Relaxed structures: Hf2ZrMoN4

Biaxial strain was applied to Hf2ZrMoN4 in the (0001) plane. Positive strain is tensile. The atoms and the rest of the lattice relaxed, so that the only stress is the imposed one.

Hf2ZrMoN4 (P3m1), -2% biaxial strain in the (0001) plane, relaxed in PBEsol:
{"group": "P3m1", "cell": {"a": 2.979, "c": 11.539}, "sites": [["Hf", "1a", 0, 0, 0.001], ["Hf", "1a", 0, 0, 0.2525], ["Mo", "1a", 0, 0, 0.4993], ["N", "1b", "1/3", "2/3", 0.3781], ["N", "1b", "1/3", "2/3", 0.88], ["N", "1c", "2/3", "1/3", 0.1253], ["N", "1c", "2/3", "1/3", 0.6159], ["Zr", "1a", 0, 0, 0.7479]]}

Hf2ZrMoN4 (P3m1), -1% biaxial strain in the (0001) plane, relaxed in PBEsol:
{"group": "P3m1", "cell": {"a": 3.01, "c": 11.469}, "sites": [["Hf", "1a", 0, 0, 0.0011], ["Hf", "1a", 0, 0, 0.2528], ["Mo", "1a", 0, 0, 0.4993], ["N", "1b", "1/3", "2/3", 0.3773], ["N", "1b", "1/3", "2/3", 0.8803], ["N", "1c", "2/3", "1/3", 0.1254], ["N", "1c", "2/3", "1/3", 0.6162], ["Zr", "1a", 0, 0, 0.7477]]}

Hf2ZrMoN4 (P3m1), +1% biaxial strain in the (0001) plane, relaxed in PBEsol:
{"group": "P3m1", "cell": {"a": 3.071, "c": 11.306}, "sites": [["Hf", "1a", 0, 0, 0.0014], ["Hf", "1a", 0, 0, 0.2533], ["Mo", "1a", 0, 0, 0.4995], ["N", "1b", "1/3", "2/3", 0.3749], ["N", "1b", "1/3", "2/3", 0.8817], ["N", "1c", "2/3", "1/3", 0.1254], ["N", "1c", "2/3", "1/3", 0.6165], ["Zr", "1a", 0, 0, 0.7474]]}

Hf2ZrMoN4 (P3m1), +2% biaxial strain in the (0001) plane, relaxed in PBEsol:
{"group": "P3m1", "cell": {"a": 3.101, "c": 11.223}, "sites": [["Hf", "1a", 0, 0, 0.0015], ["Hf", "1a", 0, 0, 0.2536], ["Mo", "1a", 0, 0, 0.4997], ["N", "1b", "1/3", "2/3", 0.3737], ["N", "1b", "1/3", "2/3", 0.8824], ["N", "1c", "2/3", "1/3", 0.1253], ["N", "1c", "2/3", "1/3", 0.6165], ["Zr", "1a", 0, 0, 0.7473]]}

Hf2ZrMoN4 (P3m1), +2% biaxial strain in the (0001) plane, other dimensions held, relaxed in PBEsol:
{"group": "P3m1", "cell": {"a": 3.101, "c": 11.391}, "sites": [["Hf", "1a", 0, 0, 0.0015], ["Hf", "1a", 0, 0, 0.2536], ["Mo", "1a", 0, 0, 0.4998], ["N", "1b", "1/3", "2/3", 0.3739], ["N", "1b", "1/3", "2/3", 0.8824], ["N", "1c", "2/3", "1/3", 0.1253], ["N", "1c", "2/3", "1/3", 0.6162], ["Zr", "1a", 0, 0, 0.7473]]}
